Relaxed structures: ZrTi2SnSe8

Sheets with different numbers of (100) layers were taken from layered ZrTi2SnSe8, stacked as in the bulk. Indices refer to the conventional cell of the ordered crystal (P2/m). Each sheet stands free in vacuum, and its atoms and in-plane lattice relaxed.

ZrTi2SnSe8 (P2/m), relaxed in rev-vdW-DF2 (Quantum ESPRESSO):
{"group": "P2/m", "cell": {"a": 6.023, "b": 7.412, "c": 6.434, "beta": 90.4}, "sites": [["Se", "2m", 0.2563, 0, 0.8433], ["Se", "2n", 0.2488, 0.5, 0.8519], ["Se", "4o", 0.2626, 0.2441, 0.3172], ["Sn", "1f", 0, 0.5, 0.5], ["Ti", "2i", 0, 0.2437, 0], ["Zr", "1c", 0, 0, 0.5]]}

ZrTi2SnSe8 (P2/m), relaxed in optPBE-vdW (VASP):
{"group": "P2/m", "cell": {"a": 6.217, "b": 7.496, "c": 6.505, "beta": 90.56}, "sites": [["Se", "2m", 0.249, 0, 0.844], ["Se", "2n", 0.2422, 0.5, 0.8516], ["Se", "4o", 0.2553, 0.2442, 0.3183], ["Sn", "1f", 0, 0.5, 0.5], ["Ti", "2i", 0, 0.244, 0], ["Zr", "1c", 0, 0, 0.5]]}

A sheet of ZrTi2SnSe8 (P2/m), 1 layer, relaxed in r2SCAN+D3(BJ) (VASP):
12
Lattice="6.409 0 0 0 7.4125 0 0 0 16.1685" pbc="T T F"
Se 2.036 1.838 6.517
Se 2.036 5.574 6.517
Se 5.408 0 6.558
Se 5.407 3.706 6.596
Zr 3.204 0 8.084
Ti 0 1.813 8.084
Sn 3.204 3.706 8.084
Ti 0 5.599 8.084
Se 1.001 0 9.611
Se 1.002 3.706 9.573
Se 4.373 1.838 9.652
Se 4.373 5.574 9.652

A sheet of ZrTi2SnSe8 (P2/m), 1 layer, relaxed in rev-vdW-DF2 (Quantum ESPRESSO):
12
Lattice="6.4093 0 0 0 7.3684 0 0 0 16.1685" pbc="T T F"
Se 5.395 0 6.541
Se 2.017 1.808 6.489
Se 2.017 5.56 6.489
Se 5.428 3.684 6.572
Zr 3.205 0 8.084
Ti 0 1.797 8.084
Sn 3.205 3.684 8.084
Ti 0 5.572 8.084
Se 1.014 0 9.628
Se 0.981 3.684 9.597
Se 4.393 1.808 9.679
Se 4.393 5.56 9.679

A sheet of ZrTi2SnSe8 (P2/m), 1 layer, relaxed in optPBE-vdW (VASP):
12
Lattice="6.4681 0 0 0 7.4937 0 0 0 16.1685" pbc="T T F"
Se 5.451 0 6.534
Se 2.045 1.84 6.492
Se 2.045 5.654 6.492
Se 5.475 3.747 6.577
Zr 3.234 0 8.084
Ti 0 1.819 8.084
Sn 3.234 3.747 8.084
Ti 0 5.675 8.084
Se 1.018 0 9.635
Se 0.994 3.747 9.591
Se 4.423 1.84 9.677
Se 4.423 5.654 9.677

A sheet of ZrTi2SnSe8 (P2/m), 2 layers, relaxed in r2SCAN+D3(BJ) (VASP):
24
Lattice="6.4041 0 0 0 7.4112 0 0 0 22.1608" pbc="T T F"
Se 2.031 1.834 6.439
Se 2.031 5.577 6.439
Se 5.432 0 6.503
Se 5.438 3.706 6.515
Zr 3.174 0 7.977
Sn 3.214 3.706 7.951
Ti 6.363 1.812 8.062
Ti 6.363 5.599 8.062
Se 1.027 3.706 9.486
Se 1.028 0 9.553
Se 4.363 1.839 9.579
Se 4.363 5.572 9.579
Se 5.414 0 12.608
Se 2.078 1.839 12.582
Se 2.078 5.572 12.582
Se 5.414 3.706 12.675
Ti 0.079 1.812 14.098
Ti 0.079 5.599 14.098
Zr 3.268 0 14.184
Sn 3.227 3.706 14.21
Se 1.004 3.706 15.646
Se 1.009 0 15.658
Se 4.41 1.834 15.722
Se 4.41 5.577 15.722

A sheet of ZrTi2SnSe8 (P2/m), 2 layers, relaxed in rev-vdW-DF2 (Quantum ESPRESSO):
24
Lattice="6.3911 0 0 0 7.405 0 0 0 22.1608" pbc="T T F"
Se 2.021 1.805 6.405
Se 2.021 5.6 6.405
Se 5.436 0 6.503
Se 5.491 3.703 6.485
Sn 3.221 3.703 7.889
Zr 3.139 0 7.963
Ti 6.307 1.804 8.099
Ti 6.307 5.601 8.099
Se 1.03 3.703 9.493
Se 1.053 0 9.583
Se 4.359 1.826 9.614
Se 4.359 5.579 9.614
Se 2.069 1.826 12.547
Se 2.069 5.579 12.547
Se 5.376 0 12.578
Se 5.398 3.703 12.668
Ti 0.122 1.804 14.062
Ti 0.122 5.601 14.062
Zr 3.29 0 14.197
Sn 3.208 3.703 14.272
Se 0.992 0 15.657
Se 0.938 3.703 15.675
Se 4.408 1.805 15.756
Se 4.408 5.6 15.756

A sheet of ZrTi2SnSe8 (P2/m), 2 layers, relaxed in optPBE-vdW (VASP):
24
Lattice="6.4642 0 0 0 7.4978 0 0 0 22.1608" pbc="T T F"
Se 2.046 1.827 6.312
Se 2.046 5.67 6.312
Se 5.495 0 6.412
Se 5.542 3.749 6.397
Sn 3.25 3.749 7.801
Zr 3.167 0 7.869
Ti 6.373 1.825 8.016
Ti 6.373 5.673 8.016
Se 1.044 3.749 9.407
Se 1.061 0 9.5
Se 4.405 1.848 9.53
Se 4.405 5.649 9.53
Se 2.097 1.848 12.631
Se 2.097 5.649 12.631
Se 5.441 0 12.661
Se 5.458 3.749 12.754
Ti 0.13 1.825 14.145
Ti 0.13 5.673 14.145
Zr 3.335 0 14.292
Sn 3.252 3.749 14.36
Se 1.008 0 15.748
Se 4.456 1.827 15.849
Se 0.96 3.749 15.764
Se 4.456 5.67 15.849
